Relaxed structures: SnC3O8

In SnC3O8, one C atom in 6 (site 1 of 2) was replaced by Al or Ga. All runs used one cell of 24 atoms, in which the atoms and the lattice relaxed.

Al substituting for C (site 1 of 2) in SnC3O8 (C2), 1 in 6, spin-polarized, relaxed in PBEsol (VASP):
24
Lattice="6.0314 0.4856 -0.0641 -0.4913 -6.2357 -0.0987 3.3406 3.2475 -6.4201" pbc="T T T"
O 8.006 3.55 -6.315
O 4.699 0.405 -5.891
O 6.057 -1.625 -4.744
O 3.277 1.608 -4.735
Al 7.255 -3.006 -4.603
C 4.073 0.452 -4.613
O 3.241 -0.698 -4.507
O 6.522 2.01 -4.084
O 1.992 -2.251 -3.496
O 4.916 0.436 -3.539
C 3.059 -1.454 -3.317
O 4.105 -2.389 -3.193
C 5.938 1.34 -3.155
O 6.83 0.329 -2.524
O 3.018 -0.698 -2.163
O 4.912 -4.23 -2.114
O 1.914 -4.737 -2.006
C 4.679 -2.852 -1.936
O 5.849 -2.182 -1.828
C 1.99 0.217 -1.776
O 3.89 -2.748 -0.832
Sn 0.179 -1.29 -0.393
O 1.76 -0.032 -0.425
Sn 2.79 -4.322 -0.205

Ga substituting for C (site 1 of 2) in SnC3O8 (C2), 1 in 6, spin-polarized, relaxed in PBEsol (VASP):
24
Lattice="6.0722 0.4925 -0.068 -0.4954 -6.2836 -0.1033 3.367 3.2682 -6.4068" pbc="T T T"
O 8.092 3.587 -6.344
O 4.728 0.361 -5.899
O 6.099 -1.581 -4.739
O 3.366 1.607 -4.74
Ga 7.301 -3.027 -4.566
C 4.119 0.427 -4.62
O 3.25 -0.703 -4.497
O 6.512 1.962 -4.146
O 4.959 0.401 -3.535
O 2.009 -2.235 -3.367
C 3.088 -1.429 -3.291
O 4.141 -2.37 -3.198
C 5.957 1.33 -3.169
O 6.873 0.341 -2.502
O 4.911 -4.257 -2.156
O 3.067 -0.643 -2.162
O 1.884 -4.767 -1.982
C 4.708 -2.873 -1.951
O 5.886 -2.221 -1.831
C 1.995 0.224 -1.754
O 3.913 -2.77 -0.855
Sn 0.195 -1.315 -0.401
O 1.781 -0.062 -0.414
Sn 2.831 -4.353 -0.22
